Relaxed structures: NbMoN2

Biaxial strain was applied to NbMoN2 in the (0001) plane. Positive strain is tensile. Indices refer to the conventional cell of the ordered crystal (P63/mmc). The atoms and the rest of the lattice relaxed, so that the only stress is the imposed one.

NbMoN2 (P63/mmc), -3% biaxial strain in the (0001) plane, relaxed in PBE (Quantum ESPRESSO):
{"group": "P6_3/mmc", "cell": {"a": 2.802, "c": 11.742}, "sites": [["Mo", "2b", 0, 0, 0.25], ["N", "4f", "1/3", "2/3", 0.1329], ["Nb", "2a", 0, 0, 0]]}

NbMoN2 (P63/mmc), -1.5% biaxial strain in the (0001) plane, relaxed in PBE (Quantum ESPRESSO):
{"group": "P6_3/mmc", "cell": {"a": 2.845, "c": 11.655}, "sites": [["Mo", "2b", 0, 0, 0.25], ["N", "4f", "1/3", "2/3", 0.1328], ["Nb", "2a", 0, 0, 0]]}

NbMoN2 (P63/mmc), +1.5% biaxial strain in the (0001) plane, relaxed in PBE (Quantum ESPRESSO):
{"group": "P6_3/mmc", "cell": {"a": 2.932, "c": 11.494}, "sites": [["Mo", "2b", 0, 0, 0.25], ["N", "4f", "1/3", "2/3", 0.1322], ["Nb", "2a", 0, 0, 0]]}

NbMoN2 (P63/mmc), +3% biaxial strain in the (0001) plane, relaxed in PBE (Quantum ESPRESSO):
{"group": "P6_3/mmc", "cell": {"a": 2.975, "c": 11.405}, "sites": [["Mo", "2b", 0, 0, 0.25], ["N", "4f", "1/3", "2/3", 0.1317], ["Nb", "2a", 0, 0, 0]]}

NbMoN2 (P63/mmc), +3% biaxial strain in the (0001) plane, other dimensions held, relaxed in PBE (Quantum ESPRESSO):
{"group": "P6_3/mmc", "cell": {"a": 2.975, "c": 11.576}, "sites": [["Mo", "2b", 0, 0, 0.25], ["N", "4f", "1/3", "2/3", 0.1323], ["Nb", "2a", 0, 0, 0]]}
